Ti2N2Se (Cmc21)

This crystal was derived from Si2N2O (Cmc21) by replacing Si by Ti, then replacing O by Se.

Method
Structure relaxed by PBEsol in the program VASP. Also run on that structure: the hybrid HSE06 (VASP). Relaxed separately: the machine-learned potential SevenNet-l3i5+D3(BJ).

Computing times, on virtual CPUs of a shared server
Method | k-points | One run
PBEsol (VASP) | 5×5×4 | 3.8 min on 1 CPU
r2SCAN (VASP) | 5×5×4 | 5.4 min on 2 CPUs
HSE06 (VASP) | 3×3×3 | 9.8 min on 6 CPUs
SevenNet-l3i5+D3(BJ) | n/a | under 1 s on 1 CPU
One run is the wall time to compute the 10-atom cell from scratch, at fixed geometry with those k-points, plus any analysis of its bands, orbitals and charges, which differs between methods.

The HSE06 k-mesh misses a band edge, which was reached by a step of 0.10 eV along the PBEsol bands. In PBEsol, the conduction edge lies off the points of symmetry and was only roughly located, which at times puts the electron mass 10% or more off.

Structure
The crystal is orthorhombic (Cmc21). Its primitive cell in JSON:
{"lattice_angstrom": [[-6.4949, 0.5481, 0.0], [-3.3935, 5.5649, 0.0], [0.0, 0.0, -5.3098]], "species": ["N", "N", "N", "N", "Se", "Se", "Ti", "Ti", "Ti", "Ti"], "fractional": [[0.0894, 0.3476, 0.6411], [0.9106, 0.6524, 0.1411], [0.3476, 0.0894, 0.1411], [0.6524, 0.9106, 0.6411], [0.7253, 0.2747, 0.1262], [0.2747, 0.7253, 0.6262], [0.0312, 0.3358, 0.2922], [0.9688, 0.6642, 0.7922], [0.3358, 0.0312, 0.7922], [0.6642, 0.9688, 0.2922]]}

Properties
Band gap (eV): PBEsol gives 0.84, HSE06 gives 1.61
Formation energy (eV/atom): PBEsol gives −1.226, SevenNet-l3i5+D3(BJ) gives −1.190
Volume per atom (Å³): PBEsol gives 18.20, SevenNet-l3i5+D3(BJ) gives 16.99
Harmonic-mean electron mass (m_e): PBEsol gives 0.889

In PBEsol the gap is indirect; the valence edge is mainly Se p; the conduction edge is mainly Ti d.

Stability
At 0 K, SevenNet-l3i5+D3(BJ) finds it unstable against strain.